Relaxed structures: FePd3

In FePd3, every Pd atom was replaced by Ni, Ir, Pt or Au. Each began in the structure of FePd3, and the atoms and the lattice relaxed within its symmetry.

FePd3 (I4/mmm), spin-polarized, relaxed in HSE06:
{"group": "I4/mmm", "cell": {"a": 3.909, "c": 7.606}, "sites": [["Fe", "2a", 0, 0, 0], ["Pd", "2b", 0, 0, 0.5], ["Pd", "4d", 0, 0.5, 0.25]]}

FePd3 (I4/mmm), spin-polarized, relaxed in HISS:
{"group": "I4/mmm", "cell": {"a": 3.921, "c": 7.557}, "sites": [["Fe", "2a", 0, 0, 0], ["Pd", "2b", 0, 0, 0.5], ["Pd", "4d", 0, 0.5, 0.25]]}

FePt3 (I4/mmm), spin-polarized, relaxed in HSE06:
{"group": "I4/mmm", "cell": {"a": 3.908, "c": 7.73}, "sites": [["Fe", "2a", 0, 0, 0], ["Pt", "2b", 0, 0, 0.5], ["Pt", "4d", 0, 0.5, 0.25]]}

FeAu3 (I4/mmm), spin-polarized, relaxed in PBEsol:
{"group": "I4/mmm", "cell": {"a": 4.048, "c": 7.752}, "sites": [["Au", "2b", 0, 0, 0.5], ["Au", "4d", 0, 0.5, 0.25], ["Fe", "2a", 0, 0, 0]]}

FeAu3 (I4/mmm), spin-polarized, relaxed in HSE06:
{"group": "I4/mmm", "cell": {"a": 3.999, "c": 8.395}, "sites": [["Au", "2b", 0, 0, 0.5], ["Au", "4d", 0, 0.5, 0.25], ["Fe", "2a", 0, 0, 0]]}

FeAu3 (I4/mmm), spin-polarized, relaxed in HISS:
{"group": "I4/mmm", "cell": {"a": 3.999, "c": 8.417}, "sites": [["Au", "2b", 0, 0, 0.5], ["Au", "4d", 0, 0.5, 0.25], ["Fe", "2a", 0, 0, 0]]}

FeNi3 (I4/mmm), held on the lattice of FePd3, spin-polarized, relaxed in r2SCAN:
{"group": "I4/mmm", "cell": {"a": 3.882, "c": 7.639}, "sites": [["Fe", "2a", 0, 0, 0], ["Ni", "2b", 0, 0, 0.5], ["Ni", "4d", 0, 0.5, 0.25]]}

FeNi3 (I4/mmm), held on the lattice of FePd3, spin-polarized, relaxed in HSE06:
{"group": "I4/mmm", "cell": {"a": 3.909, "c": 7.606}, "sites": [["Fe", "2a", 0, 0, 0], ["Ni", "2b", 0, 0, 0.5], ["Ni", "4d", 0, 0.5, 0.25]]}
